Relaxed structures: WP2

Shear strain was applied to WP2 between [010] and [100]. The strain is the decrease of the right angle between them, in hundredths of a radian. Only the atoms relaxed in the strained cells.

WP2 (C2/m), relaxed in r2SCAN (VASP):
{"group": "C2/m", "cell": {"a": 8.48, "b": 3.192, "c": 7.475, "beta": 119.29}, "sites": [["P", "4i", 0.0998, 0.5, 0.9006], ["P", "4i", 0.1381, 0, 0.525], ["W", "4i", 0.1582, 0, 0.2069]]}

WP2 (C2/m), +1.12% shear strain between [010] and [100], relaxed in r2SCAN (VASP):
{"group": "P-1", "cell": {"a": 3.192, "b": 4.513, "c": 6.736, "alpha": 80.65, "beta": 76.35, "gamma": 69.94}, "sites": [["P", "2i", 0.14, 0.2489, 0.475], ["P", "2i", 0.4005, 0.2989, 0.9007], ["W", "2i", 0.1573, 0.8905, 0.7931]]}

WP2 (C2/m), +1.12% shear strain between [010] and [100], relaxed in PBEsol (Quantum ESPRESSO):
{"group": "P-1", "cell": {"a": 3.147, "b": 4.495, "c": 6.713, "alpha": 80.68, "beta": 76.5, "gamma": 70.15}, "sites": [["P", "2i", 0.1407, 0.2476, 0.4754], ["P", "2i", 0.3994, 0.3031, 0.8994], ["W", "2i", 0.1569, 0.8909, 0.7938]]}

WP2 (C2/m), +2.25% shear strain between [010] and [100], relaxed in r2SCAN (VASP):
{"group": "P-1", "cell": {"a": 3.192, "b": 4.497, "c": 6.734, "alpha": 80.78, "beta": 76.41, "gamma": 70.51}, "sites": [["P", "2i", 0.1419, 0.249, 0.475], ["P", "2i", 0.4008, 0.299, 0.9007], ["W", "2i", 0.1566, 0.8904, 0.7931]]}

WP2 (C2/m), +2.25% shear strain between [010] and [100], relaxed in PBEsol (Quantum ESPRESSO):
{"group": "P-1", "cell": {"a": 3.147, "b": 4.478, "c": 6.712, "alpha": 80.81, "beta": 76.56, "gamma": 70.72}, "sites": [["P", "2i", 0.1429, 0.2477, 0.4754], ["P", "2i", 0.4001, 0.3031, 0.8994], ["W", "2i", 0.1561, 0.8907, 0.7938]]}

WP2 (C2/m), +3.38% shear strain between [010] and [100], relaxed in r2SCAN (VASP):
{"group": "P-1", "cell": {"a": 3.192, "b": 4.48, "c": 6.733, "alpha": 80.91, "beta": 76.46, "gamma": 71.08}, "sites": [["P", "2i", 0.1437, 0.249, 0.475], ["P", "2i", 0.4011, 0.299, 0.9007], ["W", "2i", 0.1559, 0.8903, 0.7931]]}

WP2 (C2/m), +3.38% shear strain between [010] and [100], relaxed in PBEsol (Quantum ESPRESSO):
{"group": "P-1", "cell": {"a": 3.148, "b": 4.462, "c": 6.71, "alpha": 80.94, "beta": 76.61, "gamma": 71.29}, "sites": [["P", "2i", 0.145, 0.2477, 0.4755], ["P", "2i", 0.4007, 0.3031, 0.8994], ["W", "2i", 0.1554, 0.8906, 0.7938]]}
